Monoclinic MnFeAs2O7 from first principles

The starting structure is that of Mn2P2O7 (C2), with the Mn on one of its sites replaced by Fe, and P replaced by As.

Method
VASP relaxed the atoms and the lattice in PBE+U, with PBE PAW potentials (O, Mn_pv, Fe_pv, As), a 520 eV cutoff, Gaussian smearing of 0.05 eV, U = 3.9 eV on Mn d, U = 5.3 eV on Fe d and 4×4×3 k-points along the computed cell's own vectors. r2SCAN was run once at that geometry, with no U, from the same starting spins. The spins are collinear and spin–orbit coupling is left out, so no moment has an orbital part. An atom's moment is the part within a sphere round it, so the atoms' moments needn't add up to the cell's. In a test, such moments on V to Ni lay typically 0.2 to 0.4 μB from measured ordered moments. In a test, a search of spin orders like the one below ended with antiparallel spins for three in four known antiferromagnets, and with parallel ones for seven in eight ferromagnets.

Computing times, on virtual CPUs of a shared Intel Xeon server
Method | k-points | Work | Runs | Total CPU time
PBE+U (VASP) | 4×4×3 | 1 cell of 22 atoms, relaxed | 11 | 11 h
r2SCAN (VASP) | 4×4×3 | 1 cell of 22 atoms, fixed geometry | 1 | 51 min
A total includes any relaxation, mostly from another method's geometry, and further runs for band edges, spin states, other properties or references, whose cells and meshes can differ.

The PBE+U formation energy is against the pure elements, each relaxed by the same method but with no U on Mn or Fe. It includes the fitted corrections of Wang et al. (2021) that the Materials Project uses: −0.687 eV for each O, −1.668 eV for each Mn and −2.256 eV for each Fe. In a test on known compounds, such values lay typically 0.05 eV per atom from measured enthalpies, and over 0.18 in one case of ten. It doesn't show whether the crystal is stable against other compounds.

Structure
The crystal is monoclinic (C2). Its 22-atom cell in extended XYZ format, in Å:
22
Lattice="3.382 -4.4564 -0.0043 3.382 4.4564 -0.0043 -2.0215 0 9.4861" pbc="T T T"
O 2.877 4.029 2.367
O 4.491 1.471 3.7
O 1.263 1.471 1.035
O 4.28 -1.378 3.778
O 1.473 -1.378 0.956
O 3.818 0.098 1.306
O 1.935 0.098 3.428
O 1.866 4.029 7.11
O 3.48 1.471 8.443
O 0.252 1.471 5.778
O 3.269 -1.378 8.521
O 0.463 -1.378 5.699
O 2.807 0.098 6.049
O 0.925 0.098 8.171
Mn 3.382 1.799 -0.004
Mn 2.371 1.799 4.739
Fe 3.382 -1.588 -0.004
Fe 2.371 -1.588 4.739
As 4.605 0.019 2.825
As 1.148 0.019 1.909
As 3.595 0.019 7.568
As 0.137 0.019 6.652

Spin moments in μB, in the same order of atoms:
PBE+U: 0.00 0.00 0.00 0.01 −0.01 0.00 0.00 0.00 0.00 0.00 −0.01 0.01 0.00 0.00 4.64 −4.64 −3.75 3.75 0.00 0.00 0.00 0.00
r2SCAN: 0.00 0.00 0.00 0.03 −0.03 −0.01 0.01 0.00 0.00 0.00 −0.03 0.03 0.01 −0.01 4.57 −4.57 −3.66 3.66 0.01 −0.01 −0.01 0.01

Results
Property | Method and value
Net spin moment of the 22-atom cell | PBE+U gives 0.00 μB, r2SCAN gives 0.00 μB
Formation energy | PBE+U gives −1.800 eV/atom
Volume | PBE+U gives 12.99 Å³ per atom

In PBE+U the state given has antiparallel spins that cancel, and a gap at the computed k-points. Its spins started with sizes of 5 μB on Mn and 5 μB on Fe. The cell was doubled to hold this order. The crystal was first relaxed from a start with parallel spins, and two other patterns of signs were then tried at that geometry. The lower lay 6 meV per atom of Fe or Mn below the first state, so it was relaxed in its turn and is the one given. The first had parallel spins, with a net moment of 18.00 μB for this cell. So small a difference leaves the true order open. The relaxation kept the symmetry of the atoms and their starting spins. Any distortions of under 0.02 Å were then averaged out.